Relaxed structures: Cs2AlGaS4

Biaxial strain was applied to Cs2AlGaS4 in the (001) plane. Positive strain is tensile. Indices refer to the conventional cell of the ordered crystal (C2). The atoms and the rest of the lattice relaxed, so that the only stress is the imposed one.

Cs2AlGaS4 (C2), relaxed in MS2 (GPAW):
{"group": "C2", "cell": {"a": 7.546, "b": 12.321, "c": 5.867, "beta": 112.62}, "sites": [["Al", "2a", 0, 0.9968, 0], ["Cs", "2a", 0, 0.3558, 0], ["Cs", "2b", 0, 0.6451, 0.5], ["Ga", "2b", 0, 0.0034, 0.5], ["S", "4c", 0.1786, 0.9007, 0.3385], ["S", "4c", 0.1796, 0.0988, 0.8496]]}

Cs2AlGaS4 (C2), relaxed in rev-vdW-DF2 (CP2K):
{"group": "C2", "cell": {"a": 7.475, "b": 12.193, "c": 5.875, "beta": 112.89}, "sites": [["Al", "2b", 0, 0.9961, 0.5], ["Cs", "2a", 0, 0.6447, 0], ["Cs", "2b", 0, 0.3551, 0.5], ["Ga", "2a", 0, 0.0052, 0], ["S", "4c", 0.1808, 0.8987, 0.8411], ["S", "4c", 0.1829, 0.1008, 0.3519]]}

Cs2AlGaS4 (C2), -2.4% biaxial strain in the (001) plane, relaxed in r2SCAN (VASP):
{"group": "C2", "cell": {"a": 7.338, "b": 12.074, "c": 5.868, "beta": 111.95}, "sites": [["Al", "2a", 0, 0.9968, 0], ["Cs", "2a", 0, 0.355, 0], ["Cs", "2b", 0, 0.6454, 0.5], ["Ga", "2b", 0, 0.0036, 0.5], ["S", "4c", 0.1805, 0.8992, 0.3366], ["S", "4c", 0.1815, 0.1005, 0.8439]]}

Cs2AlGaS4 (C2), -2.4% biaxial strain in the (001) plane, relaxed in PBEsol (GPAW):
{"group": "C2", "cell": {"a": 7.249, "b": 11.786, "c": 5.863, "beta": 112.11}, "sites": [["Al", "2a", 0, 0.9963, 0], ["Cs", "2a", 0, 0.3571, 0], ["Cs", "2b", 0, 0.6434, 0.5], ["Ga", "2b", 0, 0.0042, 0.5], ["S", "4c", 0.1851, 0.8957, 0.3382], ["S", "4c", 0.1865, 0.1038, 0.848]]}

Cs2AlGaS4 (C2), -2.4% biaxial strain in the (001) plane, relaxed in MS2 (GPAW):
{"group": "C2", "cell": {"a": 7.363, "b": 12.027, "c": 5.895, "beta": 111.95}, "sites": [["Al", "2a", 0, 0.9964, 0], ["Cs", "2a", 0, 0.3561, 0], ["Cs", "2b", 0, 0.6446, 0.5], ["Ga", "2b", 0, 0.004, 0.5], ["S", "4c", 0.1809, 0.8986, 0.3355], ["S", "4c", 0.1822, 0.1009, 0.8466]]}

Cs2AlGaS4 (C2), -2.4% biaxial strain in the (001) plane, relaxed in rev-vdW-DF2 (CP2K):
{"group": "C2", "cell": {"a": 7.294, "b": 11.895, "c": 5.907, "beta": 112.49}, "sites": [["Al", "2b", 0, 0.996, 0.5], ["Cs", "2a", 0, 0.6445, 0], ["Cs", "2b", 0, 0.356, 0.5], ["Ga", "2a", 0, 0.0047, 0], ["S", "4c", 0.1836, 0.8964, 0.8385], ["S", "4c", 0.1853, 0.103, 0.3491]]}

Cs2AlGaS4 (C2), -1.2% biaxial strain in the (001) plane, relaxed in r2SCAN (VASP):
{"group": "C2", "cell": {"a": 7.429, "b": 12.222, "c": 5.853, "beta": 112.21}, "sites": [["Al", "2b", 0, 0.997, 0.5], ["Cs", "2a", 0, 0.6455, 0], ["Cs", "2b", 0, 0.3549, 0.5], ["Ga", "2a", 0, 0.0034, 0], ["S", "4c", 0.1793, 0.9002, 0.8379], ["S", "4c", 0.1803, 0.0994, 0.3452]]}

Cs2AlGaS4 (C2), -1.2% biaxial strain in the (001) plane, relaxed in PBEsol (GPAW):
{"group": "C2", "cell": {"a": 7.34, "b": 11.931, "c": 5.848, "beta": 112.47}, "sites": [["Al", "2b", 0, 0.9965, 0.5], ["Cs", "2a", 0, 0.6437, 0], ["Cs", "2b", 0, 0.357, 0.5], ["Ga", "2a", 0, 0.0039, 0], ["S", "4c", 0.1841, 0.8968, 0.8399], ["S", "4c", 0.1853, 0.1026, 0.3496]]}

Cs2AlGaS4 (C2), -1.2% biaxial strain in the (001) plane, relaxed in MS2 (GPAW):
{"group": "C2", "cell": {"a": 7.454, "b": 12.175, "c": 5.879, "beta": 112.26}, "sites": [["Al", "2a", 0, 0.9966, 0], ["Cs", "2a", 0, 0.3559, 0], ["Cs", "2b", 0, 0.6448, 0.5], ["Ga", "2b", 0, 0.0037, 0.5], ["S", "4c", 0.1797, 0.8996, 0.3369], ["S", "4c", 0.1809, 0.0998, 0.8481]]}

Cs2AlGaS4 (C2), -1.2% biaxial strain in the (001) plane, relaxed in rev-vdW-DF2 (CP2K):
{"group": "C2", "cell": {"a": 7.385, "b": 12.042, "c": 5.89, "beta": 112.66}, "sites": [["Al", "2b", 0, 0.996, 0.5], ["Cs", "2a", 0, 0.6445, 0], ["Cs", "2b", 0, 0.3555, 0.5], ["Ga", "2a", 0, 0.0051, 0], ["S", "4c", 0.1821, 0.8976, 0.8398], ["S", "4c", 0.1842, 0.1019, 0.3506]]}

Cs2AlGaS4 (C2), +1.2% biaxial strain in the (001) plane, relaxed in r2SCAN (VASP):
{"group": "C2", "cell": {"a": 7.61, "b": 12.519, "c": 5.83, "beta": 112.89}, "sites": [["Al", "2a", 0, 0.9975, 0], ["Cs", "2a", 0, 0.3549, 0], ["Cs", "2b", 0, 0.646, 0.5], ["Ga", "2b", 0, 0.0025, 0.5], ["S", "4c", 0.177, 0.9023, 0.3406], ["S", "4c", 0.1776, 0.0973, 0.8478]]}

Cs2AlGaS4 (C2), +1.2% biaxial strain in the (001) plane, relaxed in PBEsol (GPAW):
{"group": "C2", "cell": {"a": 7.518, "b": 12.221, "c": 5.826, "beta": 113.21}, "sites": [["Al", "2a", 0, 0.9968, 0], ["Cs", "2a", 0, 0.3568, 0], ["Cs", "2b", 0, 0.6441, 0.5], ["Ga", "2b", 0, 0.0034, 0.5], ["S", "4c", 0.1818, 0.8991, 0.3432], ["S", "4c", 0.1827, 0.1004, 0.8528]]}

Cs2AlGaS4 (C2), +1.2% biaxial strain in the (001) plane, relaxed in MS2 (GPAW):
{"group": "C2", "cell": {"a": 7.635, "b": 12.47, "c": 5.858, "beta": 113.05}, "sites": [["Al", "2a", 0, 0.997, 0], ["Cs", "2a", 0, 0.3558, 0], ["Cs", "2b", 0, 0.6452, 0.5], ["Ga", "2b", 0, 0.0031, 0.5], ["S", "4c", 0.1775, 0.9017, 0.3403], ["S", "4c", 0.1784, 0.0977, 0.8513]]}

Cs2AlGaS4 (C2), +1.2% biaxial strain in the (001) plane, relaxed in rev-vdW-DF2 (CP2K):
{"group": "C2", "cell": {"a": 7.564, "b": 12.334, "c": 5.865, "beta": 113.17}, "sites": [["Al", "2a", 0, 0.9962, 0], ["Cs", "2a", 0, 0.3549, 0], ["Cs", "2b", 0, 0.6449, 0.5], ["Ga", "2b", 0, 0.005, 0.5], ["S", "4c", 0.1795, 0.8998, 0.3424], ["S", "4c", 0.1816, 0.0997, 0.8533]]}

Cs2AlGaS4 (C2), +2.4% biaxial strain in the (001) plane, relaxed in r2SCAN (VASP):
{"group": "C2", "cell": {"a": 7.699, "b": 12.668, "c": 5.823, "beta": 113.3}, "sites": [["Al", "2b", 0, 0.9976, 0.5], ["Cs", "2a", 0, 0.6462, 0], ["Cs", "2b", 0, 0.355, 0.5], ["Ga", "2a", 0, 0.0022, 0], ["S", "4c", 0.1759, 0.9033, 0.8423], ["S", "4c", 0.1763, 0.0962, 0.3494]]}

Cs2AlGaS4 (C2), +2.4% biaxial strain in the (001) plane, relaxed in PBEsol (GPAW):
{"group": "C2", "cell": {"a": 7.605, "b": 12.366, "c": 5.821, "beta": 113.73}, "sites": [["Al", "2a", 0, 0.997, 0], ["Cs", "2a", 0, 0.3568, 0], ["Cs", "2b", 0, 0.6442, 0.5], ["Ga", "2b", 0, 0.0031, 0.5], ["S", "4c", 0.1807, 0.9002, 0.3454], ["S", "4c", 0.1815, 0.0993, 0.8549]]}

Cs2AlGaS4 (C2), +2.4% biaxial strain in the (001) plane, relaxed in MS2 (GPAW):
{"group": "C2", "cell": {"a": 7.724, "b": 12.618, "c": 5.852, "beta": 113.54}, "sites": [["Al", "2a", 0, 0.9972, 0], ["Cs", "2a", 0, 0.3558, 0], ["Cs", "2b", 0, 0.6454, 0.5], ["Ga", "2b", 0, 0.0028, 0.5], ["S", "4c", 0.1764, 0.9027, 0.3423], ["S", "4c", 0.1771, 0.0966, 0.8533]]}

Cs2AlGaS4 (C2), +2.4% biaxial strain in the (001) plane, relaxed in rev-vdW-DF2 (CP2K):
{"group": "C2", "cell": {"a": 7.652, "b": 12.48, "c": 5.857, "beta": 113.48}, "sites": [["Al", "2b", 0, 0.9963, 0.5], ["Cs", "2a", 0, 0.6448, 0], ["Cs", "2b", 0, 0.3543, 0.5], ["Ga", "2a", 0, 0.0053, 0], ["S", "4c", 0.1782, 0.901, 0.8439], ["S", "4c", 0.1805, 0.0987, 0.3549]]}

Cs2AlGaS4 (C2), +2.4% biaxial strain in the (001) plane, other dimensions held, relaxed in r2SCAN (VASP):
{"group": "C2", "cell": {"a": 7.7, "b": 12.668, "c": 5.86, "beta": 113.0}, "sites": [["Al", "2a", 0, 0.9975, 0], ["Cs", "2a", 0, 0.3552, 0], ["Cs", "2b", 0, 0.6459, 0.5], ["Ga", "2b", 0, 0.0024, 0.5], ["S", "4c", 0.1752, 0.9037, 0.3407], ["S", "4c", 0.1757, 0.0958, 0.8477]]}

Cs2AlGaS4 (C2), +2.4% biaxial strain in the (001) plane, other dimensions held, relaxed in PBEsol (GPAW):
{"group": "C2", "cell": {"a": 7.607, "b": 12.366, "c": 5.856, "beta": 113.29}, "sites": [["Al", "2b", 0, 0.9969, 0.5], ["Cs", "2a", 0, 0.644, 0], ["Cs", "2b", 0, 0.3568, 0.5], ["Ga", "2a", 0, 0.0033, 0], ["S", "4c", 0.1798, 0.9006, 0.8432], ["S", "4c", 0.1808, 0.0988, 0.3528]]}

Cs2AlGaS4 (C2), +2.4% biaxial strain in the (001) plane, other dimensions held, relaxed in MS2 (GPAW):
{"group": "C2", "cell": {"a": 7.726, "b": 12.618, "c": 5.888, "beta": 113.13}, "sites": [["Al", "2b", 0, 0.9971, 0.5], ["Cs", "2a", 0, 0.6452, 0], ["Cs", "2b", 0, 0.3559, 0.5], ["Ga", "2a", 0, 0.003, 0], ["S", "4c", 0.1756, 0.9032, 0.8403], ["S", "4c", 0.1765, 0.0962, 0.3512]]}

Cs2AlGaS4 (C2), +2.4% biaxial strain in the (001) plane, other dimensions held, relaxed in rev-vdW-DF2 (CP2K):
{"group": "C2", "cell": {"a": 7.654, "b": 12.48, "c": 5.898, "beta": 113.38}, "sites": [["Al", "2a", 0, 0.9962, 0], ["Cs", "2a", 0, 0.3544, 0], ["Cs", "2b", 0, 0.6447, 0.5], ["Ga", "2b", 0, 0.0053, 0.5], ["S", "4c", 0.1777, 0.9014, 0.3429], ["S", "4c", 0.1799, 0.0983, 0.8539]]}
